Relaxed structures: ZnInNO

In ZnInNO, a fraction x of the N atoms was replaced by P. Every composition used one cell of 8 atoms with 2 of these sites, and the atoms and the lattice relaxed.

ZnInNO (Pmc21), relaxed in r2SCAN (VASP):
{"group": "Pmc2_1", "cell": {"a": 3.456, "b": 5.817, "c": 5.467}, "sites": [["In", "2b", 0.5, 0.3325, 0.5134], ["N", "2b", 0.5, 0.3167, 0.9016], ["O", "2a", 0, 0.157, 0.3799], ["Zn", "2a", 0, 0.1769, 0.999]]}

ZnInNO (Pmc21), relaxed in PBEsol (VASP):
{"group": "Pmc2_1", "cell": {"a": 3.444, "b": 5.805, "c": 5.461}, "sites": [["In", "2b", 0.5, 0.3329, 0.5139], ["N", "2b", 0.5, 0.3164, 0.9018], ["O", "2a", 0, 0.1561, 0.379], ["Zn", "2a", 0, 0.1779, 0.9992]]}

Zn2In2PNO2 (Pm), relaxed in PBEsol (VASP):
{"group": "Pm", "cell": {"a": 5.697, "b": 3.619, "c": 6.06, "beta": 91.22}, "sites": [["In", "1b", 0.5381, 0.5, 0.6569], ["In", "1b", 0.9726, 0.5, 0.2999], ["N", "1b", 0.5956, 0.5, 0.3011], ["O", "1a", 0.1181, 0, 0.1653], ["O", "1a", 0.6187, 0, 0.8501], ["P", "1b", 0.1051, 0.5, 0.6877], ["Zn", "1a", 0.4913, 0, 0.1765], ["Zn", "1a", 0.9728, 0, 0.8625]]}

ZnInPO (Pmc21), relaxed in PBEsol (VASP):
{"group": "Pmc2_1", "cell": {"a": 3.891, "b": 6.182, "c": 5.848}, "sites": [["In", "2b", 0.5, 0.306, 0.4733], ["O", "2a", 0, 0.1586, 0.3835], ["P", "2b", 0.5, 0.292, 0.9035], ["Zn", "2a", 0, 0.1395, 0.0337]]}
